Relaxed structures from a DFT study of Se on C's site in C (Fd-3m)

They can include metastable forms and reference structures, such as a clean host or a free molecule. Learned potentials proposed many of the starting structures, and made any amorphous part.

A periodic cell (C127Se, charge +1, atomic moments summing to 0.6 μB), relaxed in r2SCAN:
128
Lattice="7.1195 -7.1195 0 7.1195 0 7.1195 0 -7.1195 7.1195" pbc="T T T"
C 4.867 -3.977 1.333
C 3.148 -2.257 1.334
C 6.457 -5.633 1.473
C 1.495 -0.653 1.467
C 3.991 -4.892 2.227
C 2.232 -3.13 2.227
C 7.576 -8.512 2.261
C 5.724 -6.666 2.264
C 6.676 -7.566 3.121
C 4.869 -5.785 3.14
C 8.445 -5.798 3.114
C 3.117 -4.007 3.113
C 6.669 -3.978 3.14
C 1.342 -2.253 3.138
C 4.901 -2.223 3.117
C 3.147 -0.455 3.139
C 7.565 -10.237 4.002
C 5.782 -8.459 4.003
C 9.352 -8.461 4.015
C 4.005 -6.676 4.002
C 7.561 -6.679 4.008
C 2.231 -4.893 3.991
C 5.78 -4.89 4.015
C 4.008 -3.116 4.005
C 6.676 -9.345 4.892
C 4.898 -7.566 4.892
C 8.456 -7.569 4.895
C 3.144 -5.785 4.867
C 6.675 -5.787 4.895
C 10.232 -5.789 4.891
C 1.342 -3.981 4.868
C 4.901 -4.003 4.897
C 8.454 -4.011 4.891
C 3.122 -2.224 4.897
C 6.681 -2.232 4.888
C 4.889 -0.443 4.886
C 7.573 -11.977 5.73
C 2.269 -6.669 5.726
C 5.782 -10.233 5.778
C 9.351 -10.224 5.779
C 4.01 -8.46 5.778
C 7.564 -8.456 5.783
C 11.124 -8.454 5.786
C 5.787 -6.677 5.783
C 9.341 -6.677 5.782
C 4.018 -4.891 5.778
C 7.564 -4.9 5.782
C 5.788 -3.117 5.786
C 1.482 -5.651 6.482
C 6.584 -0.533 6.591
C 6.673 -11.113 6.672
C 4.898 -9.345 6.672
C 8.456 -9.342 6.67
C 3.134 -7.57 6.669
C 6.677 -7.567 6.671
C 10.23 -7.566 6.672
C 4.902 -5.787 6.67
C 8.454 -5.789 6.672
C 11.996 -5.782 6.675
C 3.145 -3.981 6.668
C 6.677 -4.011 6.672
C 10.233 -4.01 6.672
C 4.888 -2.235 6.677
C 8.461 -2.245 6.675
C 9.386 -11.977 7.537
C 5.72 -11.969 7.57
C 4.005 -10.237 7.562
C 7.561 -10.228 7.559
C 11.13 -10.231 7.562
C 2.275 -8.52 7.57
C 5.787 -8.456 7.561
C 9.341 -8.456 7.562
C 12.882 -8.478 7.567
C 4.016 -6.681 7.559
C 7.564 -6.678 7.561
C 11.112 -6.676 7.563
C 5.787 -4.9 7.561
C 9.341 -4.899 7.561
C 7.566 -3.128 7.563
Se 7.651 -13.708 7.657
C 8.444 -11.121 8.442
C 3.126 -5.797 8.442
C 4.896 -4.011 8.45
C 6.674 -9.342 8.452
C 10.232 -9.347 8.45
C 4.902 -7.569 8.452
C 8.454 -7.566 8.451
C 11.997 -7.564 8.456
C 6.677 -5.788 8.451
C 10.229 -5.785 8.453
C 8.458 -4.013 8.454
C 6.679 -2.244 8.455
C 11.124 -12.021 9.338
C 5.779 -10.223 9.348
C 9.34 -10.238 9.339
C 12.9 -10.244 9.343
C 4.02 -8.462 9.348
C 7.564 -8.456 9.34
C 11.117 -8.46 9.343
C 5.787 -6.678 9.34
C 9.342 -6.677 9.34
C 7.564 -4.9 9.34
C 9.388 -13.827 9.379
C 7.531 -11.976 9.379
C 10.23 -11.132 10.226
C 8.453 -9.347 10.23
C 12.013 -9.349 10.23
C 6.678 -7.567 10.229
C 10.232 -7.567 10.23
C 4.897 -5.79 10.229
C 8.457 -5.786 10.227
C 6.676 -4.01 10.23
C 11.131 -13.797 11.128
C 9.34 -12.021 11.118
C 12.9 -12.016 11.116
C 7.562 -10.231 11.128
C 11.121 -10.241 11.117
C 5.788 -8.453 11.123
C 9.345 -8.46 11.117
C 7.565 -6.676 11.114
C 12.013 -11.127 12.009
C 10.236 -9.349 12.009
C 8.459 -7.564 11.997
C 6.678 -5.784 11.998
C 12.882 -13.791 12.884
C 11.116 -12.015 12.897
C 9.345 -10.244 12.897
C 7.566 -8.475 12.886
